Relaxed structures: ZrScHg6

In ZrScHg6, a fraction x of the Hg atoms was replaced by Ag. Every composition used one cell of 8 atoms with 6 of these sites, and the atoms and the lattice relaxed.

ZrScAgHg5 (Amm2), relaxed in PBEsol:
{"group": "Amm2", "cell": {"a": 4.74, "b": 6.366, "c": 10.676}, "sites": [["Ag", "2b", 0.5, 0, 0.1657], ["Hg", "2a", 0, 0, 0.8318], ["Hg", "4d", 0, 0.2416, 0.0896], ["Hg", "4e", 0.5, 0.2464, 0.4119], ["Sc", "2a", 0, 0, 0.3377], ["Zr", "2b", 0.5, 0, 0.6618]]}

ZrScAg3Hg3 (Pm), relaxed in PBEsol:
{"group": "Pm", "cell": {"a": 6.042, "b": 4.695, "c": 6.049, "beta": 116.45}, "sites": [["Ag", "1a", 0.1738, 0, 0.8308], ["Ag", "1a", 0.6678, 0, 0.8541], ["Ag", "1b", 0.8286, 0.5, 0.1626], ["Hg", "1a", 0.1393, 0, 0.3285], ["Hg", "1b", 0.335, 0.5, 0.1415], ["Hg", "1b", 0.8545, 0.5, 0.6823], ["Sc", "1a", 0.6526, 0, 0.3547], ["Zr", "1b", 0.3485, 0.5, 0.6455]]}

ZrScAg5Hg (Amm2), relaxed in PBEsol:
{"group": "Amm2", "cell": {"a": 4.718, "b": 5.962, "c": 10.428}, "sites": [["Ag", "2a", 0, 0, 0.8369], ["Ag", "4d", 0, 0.2438, 0.5799], ["Ag", "4e", 0.5, 0.2465, 0.9196], ["Hg", "2b", 0.5, 0, 0.1625], ["Sc", "2a", 0, 0, 0.3303], ["Zr", "2b", 0.5, 0, 0.6713]]}

ZrScAg6 (P-6m2), relaxed in PBEsol:
{"group": "P-6m2", "cell": {"a": 5.916, "c": 4.723}, "sites": [["Ag", "3j", 0.5029, 0.0059, 0], ["Ag", "3k", 0.3369, 0.1684, 0.5], ["Sc", "1d", "1/3", "2/3", 0.5], ["Zr", "1a", 0, 0, 0]]}
